Monoclinic Pb2Cd2Se3Te from first principles

Pb2Cd2Se3Te was derived from Mg2Cd2Se3Te (Pm; itself made from CdSe by substitution) by replacing Mg by Zn, then replacing Zn by Pb.

Our DFT code relaxed the cell in PBEsol, with our DFT code's soft PAW datasets, plane waves to 420 eV, Gaussian smearing of 0.1 eV. That geometry also served for G0W0@r2SCAN (VASP).

Computing times, on virtual CPUs of a shared AMD EPYC server
Method | k-points | One run
PBEsol (our DFT code) | 5×9×5 | 3 min on 1 CPU
MVS (VASP) | 5×9×5 | not given
M06-HF (VASP) | 3×5×3 | not given
HSE06 (VASP) | 3×5×3 | not given
G0W0@r2SCAN (VASP) | 2×3×2 | not given
evGW0@r2SCAN (VASP) | 2×3×2 | not given
One run is the wall time to compute the 8-atom cell from scratch, at fixed geometry with those k-points, plus any analysis of its bands, orbitals and charges, which differs between methods.

The G0W0@r2SCAN k-mesh misses a band edge, which was reached by a step of 0.39 eV along the PBEsol bands. Spin-orbit coupling is left out of the properties listed below, though the crystal holds Pb and Te.

The crystal is monoclinic (Pm). Its primitive cell in extended XYZ format, in Å:
8
Lattice="8.0308 0 0.051 0 4.4688 0 0.0508 0 7.7313" pbc="T T T"
Pb 3.944 0 2.595
Pb 4.152 2.234 6.442
Se 2.748 2.234 1.223
Se 7.31 2.234 6.484
Se 2.782 0 5.246
Cd 0.073 2.234 1.181
Cd 0.116 0 5.273
Te 7.214 0 2.66

Property | PBEsol | G0W0@r2SCAN
Band gap (eV) | 0.65 | 1.34
Formation energy (eV/atom) | −0.358 | n/a
Volume per atom (Å³) | 34.68 | n/a
Highest TO phonon at Γ (cm⁻¹) | 174 | n/a

In PBEsol the gap is indirect; the valence edge is mainly Se p and Te p; the conduction edge is mainly Pb p. The self-consistent evGW0@r2SCAN in the program VASP gives a band gap of 1.29 eV. M06-HF typically makes a semiconductor's gap 4.5 eV too wide. The hybrid M06-HF in the program VASP disagrees on the band gap, giving 5.73 eV. PBEsol in the program VASP has no result, as its relaxation didn't settle in 14 steps. Local-orbital AM05 in the program SIESTA has no result, as its relaxation didn't settle in 14 steps.

At 0 K, PBEsol finds no imaginary vibration at the zone centre, though the machine-learned potential SevenNet-l3i5 finds almost no stiffness against one strain.